Relaxed structures: LaTaO4

The amount of Pb in LaTaO4 was varied, by putting it in place of one Ta atom in cells of 48 and 24 atoms. In each cell the atoms and the lattice relaxed.

LaTaO4 (P21/c), relaxed in r2SCANh:
{"group": "P2_1/c", "cell": {"a": 7.656, "b": 5.568, "c": 7.807, "beta": 101.42}, "sites": [["La", "4e", 0.1554, 0.2274, 0.4028], ["O", "4e", 0.1186, 0.5176, 0.1688], ["O", "4e", 0.1653, 0.5101, 0.6369], ["O", "4e", 0.3319, 0.6664, 0.948], ["O", "4e", 0.4473, 0.0832, 0.7891], ["Ta", "4e", 0.3329, 0.7345, 0.1974]]}

Pb substituting for Ta in LaTaO4 (P21/c), 12.5% Pb, spin-polarized, relaxed in HSE06:
48
Lattice="-7.7536 5.6555 -0.0271 7.6698 5.5399 0.0391 1.5894 -5.6176 -7.6778" pbc="T T T"
O -1.102 3.788 -7.265
O -1.043 -1.868 -7.25
La 0.181 -4.025 -6.914
La 0.102 1.542 -6.928
O -5.02 0.045 -6.689
O 2.636 -0.019 -6.648
O 2.17 2.629 -6.411
O 2.21 -2.972 -6.336
Ta -3.92 1.509 -6.156
O 5.49 0.429 -6.073
Ta 3.781 1.415 -6.144
O -2.245 0.477 -6.044
Ta -1.5 -1.304 -5.406
O 4.512 3.223 -5.445
O -3.183 3.294 -5.422
Ta -1.542 4.303 -5.414
O 0.099 -0.079 -5.165
O 0.073 5.522 -5.137
O -0.34 2.887 -4.898
O 7.359 2.83 -4.814
La 2.059 -1.287 -4.605
La 2.037 4.284 -4.612
O 3.431 0.817 -4.32
O -4.334 0.934 -4.25
O -1.888 4.701 -3.423
O 5.793 4.691 -3.393
La -0.512 1.29 -3.103
La -0.547 6.819 -3.12
O -5.918 2.744 -2.823
O 1.795 2.771 -2.815
O 1.341 -0.04 -2.548
O 1.399 5.649 -2.524
Pb 3.069 1.223 -2.254
Ta 2.97 6.899 -2.316
O -3.028 2.342 -2.236
O 5.019 2.298 -2.115
Ta -2.257 4.129 -1.568
O 3.712 5.105 -1.569
Ta 5.389 4.223 -1.526
O -4.007 5.004 -1.519
O -0.694 2.918 -1.291
O -0.813 8.498 -1.315
O -1.146 5.582 -1.045
O 6.593 5.551 -0.993
La 1.327 4.036 -0.745
La 1.356 9.616 -0.721
O 2.576 7.447 -0.406
O 2.693 2.003 -0.269

Pb substituting for Ta in LaTaO4 (P21/c), 12.5% Pb, spin-polarized, relaxed in PBEsol:
48
Lattice="-7.6698 5.5628 -0.0553 7.6434 5.526 0.0671 1.5213 -5.5563 -7.6831" pbc="T T T"
O -1.085 -1.883 -7.267
O -1.103 3.719 -7.269
La 0.175 -4.04 -6.922
La 0.155 1.527 -6.95
O -5.092 0.075 -6.703
O 2.526 0.05 -6.677
O 2.144 -2.874 -6.36
O 2.153 2.674 -6.394
Ta 3.749 1.446 -6.158
Ta -3.908 1.497 -6.191
O -2.24 0.46 -6.107
O 5.455 0.457 -6.113
Ta -1.513 -1.288 -5.377
O 4.463 3.217 -5.407
O -3.201 3.268 -5.41
Ta -1.536 4.265 -5.382
O 0.08 -0.063 -5.159
O 0.072 5.476 -5.099
O -0.338 2.838 -4.914
O 7.347 2.823 -4.819
La 2.038 -1.274 -4.61
La 2.039 4.274 -4.588
O 3.392 0.78 -4.364
O -4.283 0.885 -4.281
O 5.779 4.637 -3.383
O -1.891 4.669 -3.423
La -0.55 1.276 -3.105
La -0.541 6.817 -3.074
O -5.863 2.699 -2.861
O 1.671 2.766 -2.825
O 1.335 -0.021 -2.578
O 1.404 5.611 -2.536
Pb 3.058 1.261 -2.281
O -2.957 2.286 -2.294
Ta 2.998 6.829 -2.311
O 4.911 2.253 -2.144
O 3.715 5.041 -1.567
Ta -2.238 4.054 -1.542
Ta 5.4 4.1 -1.467
O -3.983 4.911 -1.491
O -0.674 2.835 -1.26
O -0.64 8.431 -1.259
O -1.064 5.49 -1.051
O 6.597 5.502 -0.992
La 1.299 4.031 -0.752
La 1.339 9.56 -0.723
O 2.615 7.4 -0.411
O 2.665 2.036 -0.262

Pb substituting for Ta in LaTaO4 (P21/c), 12.5% Pb, spin-polarized, relaxed in r2SCAN:
48
Lattice="-7.7192 5.6509 -0.0127 7.6603 5.5691 0.0226 1.588 -5.6249 -7.7037" pbc="T T T"
O -1.03 -1.871 -7.274
O -1.079 3.794 -7.29
La 0.133 1.531 -6.963
La 0.199 -4.055 -6.945
O 2.608 0.02 -6.67
O -5.029 0.067 -6.693
O 2.2 -2.948 -6.36
O 2.176 2.663 -6.44
Ta 3.786 1.44 -6.171
Ta -3.898 1.515 -6.159
O 5.488 0.444 -6.109
O -2.229 0.475 -6.055
O 4.507 3.252 -5.477
Ta -1.477 -1.316 -5.437
O -3.167 3.309 -5.43
Ta -1.508 4.304 -5.447
O 0.111 -0.086 -5.174
O 0.098 5.526 -5.147
O 7.365 2.842 -4.852
O -0.315 2.883 -4.922
La 2.085 -1.287 -4.609
La 2.074 4.299 -4.617
O 3.443 0.841 -4.343
O -4.302 0.94 -4.248
O -1.873 4.695 -3.432
O 5.785 4.686 -3.422
La -0.531 1.298 -3.127
La -0.542 6.841 -3.137
O -5.895 2.745 -2.814
O 1.772 2.794 -2.822
O 1.338 -0.025 -2.563
O 1.409 5.673 -2.54
Pb 3.066 1.241 -2.26
Ta 2.978 6.923 -2.321
O -2.995 2.327 -2.238
O 4.997 2.286 -2.115
Ta -2.231 4.125 -1.584
Ta 5.399 4.225 -1.558
O 3.719 5.117 -1.584
O -3.986 4.989 -1.509
O -0.674 2.906 -1.286
O -0.756 8.513 -1.309
O -1.102 5.571 -1.052
O 6.611 5.552 -1.017
La 1.329 4.069 -0.739
La 1.358 9.66 -0.718
O 2.595 7.465 -0.411
O 2.689 2.022 -0.26

Pb substituting for Ta in LaTaO4 (P21/c), 12.5% Pb, spin-polarized, relaxed in r2SCAN+rVV10:
48
Lattice="-7.6654 5.6327 -0.009 7.6139 5.5605 0.0176 1.5785 -5.6096 -7.6875" pbc="T T T"
O -1.025 -1.871 -7.261
O -1.069 3.779 -7.276
La 0.132 1.517 -6.956
La 0.2 -4.056 -6.936
O 2.578 0.035 -6.654
O -5.013 0.078 -6.679
O 2.182 -2.926 -6.354
O 2.158 2.668 -6.434
Ta 3.763 1.447 -6.16
O 5.464 0.451 -6.111
Ta -3.872 1.517 -6.143
O -2.203 0.478 -6.049
O 4.468 3.258 -5.465
Ta -1.46 -1.312 -5.422
O -3.155 3.309 -5.409
Ta -1.489 4.296 -5.429
O 0.119 -0.086 -5.158
O 0.11 5.512 -5.133
O 7.331 2.837 -4.85
O -0.301 2.874 -4.914
La 2.09 -1.285 -4.592
La 2.08 4.287 -4.603
O 3.44 0.846 -4.332
O -4.263 0.935 -4.238
O -1.863 4.685 -3.427
O 5.742 4.674 -3.422
La -0.539 1.298 -3.127
La -0.538 6.829 -3.138
O -5.867 2.735 -2.805
O 1.753 2.79 -2.816
O 1.327 -0.024 -2.565
O 1.403 5.658 -2.543
Pb 3.045 1.241 -2.254
Ta 2.96 6.908 -2.316
O -2.96 2.313 -2.244
O 4.97 2.272 -2.108
Ta -2.21 4.108 -1.576
Ta 5.367 4.209 -1.551
O 3.692 5.106 -1.573
O -3.963 4.972 -1.498
O -0.66 2.887 -1.279
O -0.737 8.482 -1.305
O -1.072 5.546 -1.052
O 6.588 5.529 -1.021
La 1.325 4.069 -0.732
La 1.347 9.648 -0.715
O 2.59 7.457 -0.413
O 2.684 2.025 -0.261

Pb substituting for Ta in LaTaO4 (P21/c), 12.5% Pb, spin-polarized, relaxed in r2SCANh:
48
Lattice="-7.7075 5.6485 -0.0124 7.6443 5.5605 0.0224 1.5876 -5.6201 -7.6829" pbc="T T T"
O -1.029 -1.864 -7.254
O -1.079 3.794 -7.272
La 0.194 -4.047 -6.927
La 0.122 1.526 -6.943
O -5.012 0.064 -6.676
O 2.61 0.014 -6.649
O 2.17 2.651 -6.424
O 2.201 -2.953 -6.345
Ta 3.776 1.435 -6.152
O 5.477 0.441 -6.089
Ta -3.892 1.513 -6.144
O -2.223 0.476 -6.037
O 4.497 3.247 -5.465
Ta -1.477 -1.311 -5.413
O -3.162 3.305 -5.42
Ta -1.509 4.302 -5.425
O 0.112 -0.086 -5.16
O 0.096 5.52 -5.137
O -0.317 2.883 -4.91
O 7.347 2.84 -4.839
La 2.082 -1.286 -4.596
La 2.068 4.291 -4.606
O 3.439 0.846 -4.324
O -4.296 0.943 -4.238
O -1.87 4.689 -3.425
O 5.771 4.686 -3.413
La -0.527 1.296 -3.117
La -0.542 6.828 -3.135
O -5.887 2.743 -2.805
O 1.78 2.785 -2.813
O 1.337 -0.028 -2.555
O 1.407 5.667 -2.534
Pb 3.057 1.235 -2.254
Ta 2.968 6.917 -2.315
O -2.993 2.329 -2.23
O 4.998 2.293 -2.112
Ta -2.23 4.122 -1.573
O 3.708 5.117 -1.578
Ta 5.381 4.226 -1.545
O -3.977 4.996 -1.514
O -0.676 2.906 -1.283
O -0.776 8.497 -1.312
O -1.103 5.565 -1.052
O 6.598 5.543 -1.013
La 1.328 4.061 -0.737
La 1.356 9.648 -0.717
O 2.586 7.458 -0.409
O 2.691 2.01 -0.265

Pb substituting for Ta in LaTaO4 (P21/c), 25% Pb, spin-polarized, relaxed in HSE06:
24
Lattice="0.0845 -5.639 -0.0097 -7.7472 0.1167 -0.0525 1.535 -0.0367 -7.6823" pbc="T T T"
O -1.05 -1.805 -7.261
La 0.085 -4.036 -6.928
O -5.023 0.024 -6.737
O -5.526 -2.956 -6.45
Ta -3.899 -4.129 -6.197
O -2.17 -5.134 -6.096
O -3.156 -2.313 -5.461
Ta -1.536 -1.273 -5.428
O 0.095 -0.047 -5.176
O -0.314 -2.683 -4.889
La -5.728 -1.233 -4.687
O -4.26 -4.746 -4.369
O -1.875 -0.821 -3.431
La -0.389 -4.363 -3.154
O -5.959 -2.794 -2.881
O -6.395 0.036 -2.598
Pb -4.618 -4.309 -2.336
O -2.643 -3.251 -2.206
Ta -2.248 -1.319 -1.573
O -3.998 -0.573 -1.552
O -0.743 -2.697 -1.315
O -1.026 -5.582 -1.045
La -6.297 -1.516 -0.801
O -4.947 -3.548 -0.355

Pb substituting for Ta in LaTaO4 (P21/c), 25% Pb, spin-polarized, relaxed in PBEsol:
24
Lattice="0.0251 -5.5469 -0.0113 -7.7058 0.0346 -0.1074 1.4719 -0.0229 -7.7196" pbc="T T T"
O -1.115 -1.848 -7.307
La 0.119 -4.027 -6.984
O -5.144 -5.473 -6.843
O -5.568 -2.867 -6.516
Ta -3.947 -4.061 -6.29
O -2.245 -5.084 -6.233
O -3.234 -2.302 -5.486
Ta -1.589 -1.262 -5.38
O 0.033 -0.048 -5.174
O -0.363 -2.685 -4.947
La -5.72 -1.256 -4.761
O -4.314 -4.771 -4.494
O -1.906 -0.855 -3.464
La -0.517 -4.247 -3.118
O -6.035 -2.784 -2.965
O -6.359 0.016 -2.704
Pb -4.588 -4.262 -2.423
O -2.739 -3.269 -2.28
O -3.996 -0.648 -1.565
Ta -2.247 -1.453 -1.514
O -0.629 -2.675 -1.256
O -1.074 -0.018 -1.075
La -6.354 -1.494 -0.86
O -5 -3.502 -0.41

Pb substituting for Ta in LaTaO4 (P21/c), 25% Pb, spin-polarized, relaxed in r2SCAN+rVV10:
24
Lattice="0.0525 -5.6268 -0.0066 -7.6722 0.0736 -0.0305 1.5422 -0.0236 -7.7126" pbc="T T T"
O -1.029 -1.826 -7.285
La 0.13 -4.073 -6.968
O -4.988 -5.548 -6.746
O -5.492 -2.913 -6.461
Ta -3.867 -4.106 -6.207
O -2.164 -5.133 -6.133
O -3.162 -2.29 -5.461
Ta -1.495 -1.295 -5.473
O 0.108 -0.071 -5.181
O -0.307 -2.713 -4.914
La -5.61 -1.26 -4.663
O -4.208 -4.735 -4.373
O -1.873 -0.862 -3.441
La -0.433 -4.35 -3.176
O -5.94 -2.79 -2.862
O -6.322 0.026 -2.603
Pb -4.58 -4.302 -2.321
O -2.637 -3.308 -2.164
Ta -2.217 -1.364 -1.596
O -3.961 -0.604 -1.522
O -0.697 -2.726 -1.305
O -1.039 -0.017 -1.041
La -6.277 -1.493 -0.768
O -4.925 -3.54 -0.326

Pb substituting for Ta in LaTaO4 (P21/c), 25% Pb, spin-polarized, relaxed in r2SCANh:
24
Lattice="0.0646 -5.6406 -0.0073 -7.7073 0.0901 -0.0358 1.5439 -0.028 -7.7018" pbc="T T T"
O -1.039 -1.814 -7.276
La 0.113 -4.064 -6.951
O -4.96 -5.587 -6.742
O -5.503 -2.942 -6.453
Ta -3.88 -4.125 -6.197
O -2.169 -5.142 -6.105
O -3.154 -2.303 -5.465
Ta -1.51 -1.29 -5.461
O 0.105 -0.065 -5.183
O -0.309 -2.701 -4.904
La -5.656 -1.253 -4.669
O -4.234 -4.736 -4.363
O -1.871 -0.846 -3.436
La -0.415 -4.365 -3.171
O -5.944 -2.8 -2.862
O -6.354 0.028 -2.595
Pb -4.603 -4.315 -2.319
O -2.64 -3.281 -2.191
Ta -2.231 -1.341 -1.592
O -3.974 -0.586 -1.538
O -0.731 -2.72 -1.311
O -1.068 0.011 -1.037
La -6.289 -1.509 -0.777
O -4.933 -3.558 -0.333
